ScCrH2 (Pmmm)

This crystal was built from ScVH2 (Pmmm; itself made from ZrH by substitution) by replacing V by Cr.

We optimised the atoms and lattice with plane-wave PBEsol, keeping the symmetry. We then ran r2SCAN on the result. For comparison we relaxed it with the machine-learned potential PET-OMat-S.

Computing times, on virtual CPUs of a shared Intel Xeon (Granite Rapids) server
Method | k-points | One run
PBEsol | 12×12×8 | 1.8 min on 1 CPU
r2SCAN | 12×12×8 | 77 s on 2 CPUs
PET-OMat-S | n/a | under 1 s on 1 CPU
One run is the wall time to compute the 4-atom cell from scratch, at fixed geometry with those k-points, plus any analysis of its bands, orbitals and charges, which differs between methods.

The density of states is a broadened average over interpolated bands, and can be 20% or more from the value at the Fermi level itself. The Fermi velocity is from interpolated bands, which at times puts it 10 to 20% too low. Bulk ScCrH2 was computed with parallel spins. At its relaxed geometry under PBEsol, the lower of two antiparallel starts ends about 65 meV per magnetic atom higher, and no other order was tried.

The crystal is orthorhombic (Pmmm). Its primitive cell in fractional coordinates:
a, b, c = 2.97, 3.177, 4.241 Å; α, β, γ = 90°, 90°, 90°
H 0.5 0.5 0.2787
H 0.5 0.5 0.7213
Sc 0.5 0 0
Cr 0 0.5 0.5

At 0 K, PBEsol finds no imaginary vibration at the zone centre, though PET-OMat-S finds it unstable, with imaginary vibration in a supercell of 32 atoms (down to 54i cm⁻¹).

Formation energy (eV/atom): PBEsol gives −0.148, PET-OMat-S gives −0.110
Spin moment per atom (μB): PBEsol gives 0.53, r2SCAN gives 0.59
Volume per atom (Å³): PBEsol gives 10.00, PET-OMat-S gives 10.09
Bulk modulus (GPa): PET-OMat-S gives 80
Density of states at E_F (states/eV per atom): PBEsol gives 0.43, r2SCAN gives 0.29
Highest phonon at Γ (cm⁻¹): PBEsol gives 1459, PET-OMat-S gives 1442
Mean Fermi velocity (10⁵ m/s): PBEsol gives 3.2, r2SCAN gives 3.8

It has no band gap in PBEsol, and the states at the Fermi level are mainly Cr d and Sc d.